Monoclinic ZnSnGe2O7 from first principles

This crystal was built from CdSnGe2O7 (C2; itself made from In2Si2O7 by substitution) by replacing Cd by Zn.

The geometry is from r2SCAN (VASP, 520 eV cutoff) under symmetry constraints. Single-point runs followed with G0W0@PBE (VASP). Values from PBEsol (GPAW) follow a separate relaxation.

Computing times, on virtual CPUs of a shared Intel Xeon server
Method | k-points | One run
r2SCAN (VASP) | 5×5×6 | not given
r2SCAN (GPAW) | 5×5×6 | 6 min on 8 CPUs
PBEsol (GPAW) | 5×5×6 | 4 min on 4 CPUs
mBJ (VASP) | 5×5×6 | not given
HSE06@PBE (GPAW) | 3×3×3 | 2.1 min on 4 CPUs
G0W0@PBE (VASP) | 2×2×3 | not given
One run is the wall time to compute the 11-atom cell from scratch, at fixed geometry with those k-points, plus any analysis of its bands, orbitals and charges, which differs between methods.

The G0W0@PBE gap is rough, as its k-mesh is coarse.

Property | r2SCAN | G0W0@PBE | PBEsol
Band gap (eV) | 2.85 | 4.21 | 2.04
Formation energy (eV/atom) | −1.790 | n/a | −1.629
Volume per atom (Å³) | 12.28 | n/a | 12.30
Harmonic-mean electron mass (m_e) | 0.276 | n/a | 0.245
Harmonic-mean hole mass (m_e) | 2.34 | n/a | 2.39

In r2SCAN the gap is indirect; the valence edge is mainly O p.

At 0 K, local-orbital vdW-DF-C09 in the program SIESTA finds it unstable, with imaginary vibration at the zone centre (down to 58i cm⁻¹).

The crystal is monoclinic (C2). Its primitive cell in POSCAR format:
ZnSnGe2O7
1.0
3.3225 -4.2523 -0.0866
3.3225 4.2523 -0.0866
-1.1051 0 4.8079
O Ge Zn Sn
7 2 1 1
Direct
0.9148 0.5903 0.8172
0.4097 0.0852 0.1828
0.0275 0.3762 0.2373
0.6238 0.9725 0.7627
0.0697 0.9303 0.5
0.578 0.6042 0.2687
0.3958 0.422 0.7313
0.2268 0.2172 0.4081
0.7828 0.7732 0.5919
0.2955 0.7045 0
0.6757 0.3243 0

Zn has 6 O at 2.02 to 2.55 Å; Sn has 6 O at 2.00 to 2.10 Å; Ge has 4 O at 1.73 to 1.77 Å.